Trigonal KYF4 from first principles

This crystal was built from NaYF4 (R-3m; itself made from SrF2 by substitution) by replacing Na by K.

The geometry is from PBE (Quantum ESPRESSO, 45 Ry cutoff) under symmetry constraints. Single-point runs followed with G0W0@PBE (VASP) and r2SCAN (VASP). Values from the machine-learned potential PET-MAD-S 1.6 follow a separate relaxation.

Computing times, on virtual CPUs of a shared server
Method | k-points | One run
PBE (Quantum ESPRESSO) | 7×7×7 | 2.1 min on 1 CPU
r2SCAN (VASP) | 7×7×7 | not given
HSE06@PBE (GPAW) | 4×4×4 | not given
G0W0@PBE (VASP) | 3×3×3 | not given
PET-MAD-S 1.6 | n/a | under 1 s on 1 CPU
One run is the wall time to compute the 6-atom cell from scratch, at fixed geometry with those k-points, plus any analysis of its bands, orbitals and charges, which differs between methods.

The G0W0@PBE gap is rough, as its k-mesh is coarse.

{"space_group": "R-3m (No. 166, hexagonal axes)", "abc_angstrom": [4.026, 4.026, 21.123], "angles": [90, 90, 120], "sites": [["F", "6c", 0, 0, 0.1452], ["F", "6c", 0, 0, 0.3978], ["K", "3a", 0, 0, 0], ["Y", "3b", 0, 0, 0.5]]}

K has 8 F at 2.69 to 3.07 Å; Y has 8 F at 2.16 to 2.37 Å.

Property | Method and value
Band gap (eV) | PBE gives 7.13, G0W0@PBE gives 10.40, r2SCAN gives 7.80
Formation energy (eV/atom) | PBE gives −3.709, PET-MAD-S 1.6 gives −4.032
Volume per atom (Å³) | PBE gives 16.47, PET-MAD-S 1.6 gives 15.85
Bulk modulus (GPa) | PBE gives 49, PET-MAD-S 1.6 gives 57
Shear modulus (GPa) | PBE gives 26, PET-MAD-S 1.6 gives 30
Highest TO phonon at Γ (cm⁻¹) | PBE gives 434, PET-MAD-S 1.6 gives 455

In PBE the valence edge is mainly F p; the conduction edge is mainly K s and Y s.

At 0 K, PBE finds no imaginary vibration at the zone centre.